Relaxed structures: In3P2As

In In3P2As, every In atom was replaced by Al or Ga. Each began in the structure of In3P2As, and the atoms and the lattice relaxed within its symmetry.

Al3P2As (P-3m1), relaxed in PBEsol (VASP):
{"group": "P-3m1", "cell": {"a": 3.587, "c": 8.979}, "sites": [["Al", "1b", 0, 0, 0.5], ["Al", "2d", "1/3", "2/3", 0.8181], ["As", "1a", 0, 0, 0], ["P", "2d", "1/3", "2/3", 0.3372]]}

Ga3P2As (P-3m1), unstable to distortion according to a learned potential, relaxed in r2SCAN (VASP):
{"group": "P-3m1", "cell": {"a": 3.648, "c": 9.095}, "sites": [["As", "1a", 0, 0, 0], ["Ga", "1b", 0, 0, 0.5], ["Ga", "2d", "1/3", "2/3", 0.8155], ["P", "2d", "1/3", "2/3", 0.3352]]}

Ga3P2As (P-3m1), unstable to distortion according to a learned potential, relaxed in PBEsol (VASP):
{"group": "P-3m1", "cell": {"a": 3.642, "c": 8.987}, "sites": [["As", "1a", 0, 0, 0], ["Ga", "1b", 0, 0, 0.5], ["Ga", "2d", "1/3", "2/3", 0.8159], ["P", "2d", "1/3", "2/3", 0.3359]]}

Ga3P2As (P-3m1), held on the lattice of In3P2As, relaxed in r2SCAN (VASP):
{"group": "P-3m1", "cell": {"a": 3.922, "c": 9.682}, "sites": [["As", "1a", 0, 0, 0], ["Ga", "1b", 0, 0, 0.5], ["Ga", "2d", "1/3", "2/3", 0.8051], ["P", "2d", "1/3", "2/3", 0.327]]}

Ga3P2As (P-3m1), held on the lattice of In3P2As, relaxed in PBEsol (VASP):
{"group": "P-3m1", "cell": {"a": 3.899, "c": 9.618}, "sites": [["As", "1a", 0, 0, 0], ["Ga", "1b", 0, 0, 0.5], ["Ga", "2d", "1/3", "2/3", 0.8059], ["P", "2d", "1/3", "2/3", 0.3284]]}
